Relaxed structures: V

In pure V, a fraction x of the V atoms was replaced by Zr. Every composition used one cell of 4 atoms, and the atoms and the lattice relaxed.

ZrV (Pm-3m), spin-polarized, relaxed in PBE (VASP):
{"group": "Pm-3m", "cell": {"a": 3.345}, "sites": [["V", "1b", 0.5, 0.5, 0.5], ["Zr", "1a", 0, 0, 0]]}

Zr3V (Fm-3m), spin-polarized, unstable to distortion according to a learned potential, relaxed in PBE (VASP):
{"group": "Fm-3m", "cell": {"a": 6.94}, "sites": [["V", "4a", 0, 0, 0], ["Zr", "4b", 0, 0, 0.5], ["Zr", "8c", 0.25, 0.25, 0.25]]}

Zr (Im-3m), relaxed in PBE (VASP):
{"group": "Im-3m", "cell": {"a": 3.574}, "sites": [["Zr", "2a", 0, 0, 0]]}
